Magnetic moments of W3Co20B6 (Fm-3m)

The starting structure is that of W3Mn20C6 (Fm-3m), with Mn replaced by Co, and C replaced by B.

Method
VASP relaxed the atoms and the lattice in PBE, with PBE PAW potentials (B, Co, W_sv), a 520 eV cutoff, Gaussian smearing of 0.1 eV and 5×5×5 k-points along the computed cell's own vectors. The spins are collinear and spin–orbit coupling is left out, so no moment has an orbital part. An atom's moment is the part within a sphere round it, so the atoms' moments needn't add up to the cell's. In a test, such moments on V to Ni lay typically 0.2 to 0.4 μB from measured ordered moments. In a test, a search of spin orders like the one below ended with antiparallel spins for three in four known antiferromagnets, and with parallel ones for seven in eight ferromagnets.

Computing times, on virtual CPUs of a shared Intel Xeon server
Method | k-points | Work | Runs | Total CPU time
PBE (VASP) | 5×5×5 | 1 cell of 29 atoms, relaxed | 4 | 8.1 h
A total includes any relaxation, mostly from another method's geometry, and further runs for band edges, spin states, other properties or references, whose cells and meshes can differ.

The PBE formation energy is against the pure elements, each relaxed by the same method, and has no fitted corrections. In a test on known compounds, such values lay typically 0.05 eV per atom from measured enthalpies, and over 0.18 in one case of ten. It doesn't show whether the crystal is stable against other compounds.

Structure
The crystal is cubic (Fm-3m). Its 29-atom cell in extended XYZ format, in Å:
29
Lattice="0 5.239 5.239 5.239 0 5.239 5.239 5.239 0" pbc="T T T"
B 5.239 5.239 7.61
B 5.239 2.868 5.239
B 2.868 5.239 5.239
B 5.239 5.239 2.868
B 5.239 7.61 5.239
B 7.61 5.239 5.239
Co 4.004 4.004 6.474
Co 4.004 6.474 4.004
Co 6.474 4.004 4.004
Co 6.474 6.474 6.474
Co 6.474 6.474 4.004
Co 6.474 4.004 6.474
Co 4.004 6.474 6.474
Co 4.004 4.004 4.004
Co 1.787 1.787 0
Co 1.787 5.239 3.452
Co 5.239 1.787 3.452
Co 1.787 3.452 5.239
Co 1.787 0 1.787
Co 5.239 3.452 1.787
Co 3.452 1.787 5.239
Co 3.452 5.239 1.787
Co 0 1.787 1.787
Co 3.452 3.452 0
Co 3.452 0 3.452
Co 0 3.452 3.452
W 0 0 0
W 7.858 7.858 7.858
W 2.619 2.619 2.619

Spin moments in μB, in the same order of atoms:
PBE: −0.04 −0.04 −0.04 −0.04 −0.04 −0.04 0.28 0.28 0.28 0.28 0.28 0.28 0.28 0.28 0.92 0.92 0.92 0.92 0.92 0.92 0.92 0.92 0.92 0.92 0.92 0.92 −0.30 −0.11 −0.11

Results
Net spin moment of the 29-atom cell: PBE gives 12.22 μB
Formation energy: PBE gives −0.226 eV/atom
Volume: PBE gives 9.92 Å³ per atom

In PBE the state given has parallel spins, and no gap or one of under 0.1 eV. Its spins started with sizes of 2.5 μB on Co. The crystal was first relaxed from a start with parallel spins, and two other patterns of signs were then tried at that geometry. The first state is the one given. The nearest other had antiparallel spins that cancel, and lay 32 meV per atom of Co above it. An order that wasn't tried may lie lower. The relaxation kept the symmetry of the atoms and their starting spins. Any distortions of under 0.02 Å were then averaged out.